Relaxed structures: K2SbNbO6

The amount of N in K2SbNbO6 was varied, by putting it in place of one O atom (next to 2 Nb) in cells of 20 and 10 atoms. In each cell the atoms and the lattice relaxed.

K2SbNbO6 (Amm2), relaxed in PBEsol (VASP):
{"group": "Amm2", "cell": {"a": 7.93, "b": 5.649, "c": 5.654}, "sites": [["K", "4c", 0.2503, 0, 0.4899], ["Nb", "2a", 0, 0, 0.0038], ["O", "4c", 0.2494, 0, 0.9839], ["O", "4d", 0, 0.2499, 0.2297], ["O", "4e", 0.5, 0.2495, 0.2364], ["Sb", "2b", 0.5, 0, 0.9862]]}

N substituting for O (next to 2 Nb) in K2SbNbO6 (Amm2), 8.33% N, spin-polarized, relaxed in PBEsol (VASP):
{"group": "Amm2", "cell": {"a": 7.949, "b": 8.027, "c": 8.018}, "sites": [["K", "4c", 0.2512, 0, 0.5034], ["K", "4c", 0.2521, 0, 0.0063], ["N", "2a", 0, 0, 0.7638], ["Nb", "4d", 0, 0.2482, 0.2469], ["O", "2a", 0, 0, 0.2665], ["O", "2b", 0.5, 0, 0.2552], ["O", "2b", 0.5, 0, 0.7571], ["O", "4d", 0, 0.2493, 0.0104], ["O", "4e", 0.5, 0.2491, 0.5064], ["O", "8f", 0.2504, 0.2495, 0.7572], ["Sb", "4e", 0.5, 0.2496, 0.7563]]}

N substituting for O (next to 2 Nb) in K2SbNbO6 (Amm2), 16.7% N, spin-polarized, relaxed in PBEsol (VASP):
10
Lattice="-4.0282 0 0.0045 0.0045 0 -4.0135 0 -7.9773 0" pbc="T T T"
Nb -0.022 0 -3.99
O 0.001 0 -2.085
K -2.014 -5.939 -2.044
O -4.024 -3.989 -2.047
K -2.014 -2.038 -2.044
N -2.007 0 -0.159
O -4.02 -5.971 -0.042
Sb -4.024 -3.989 -0.04
O -2.01 -3.989 -0.043
O -4.02 -2.007 -0.042
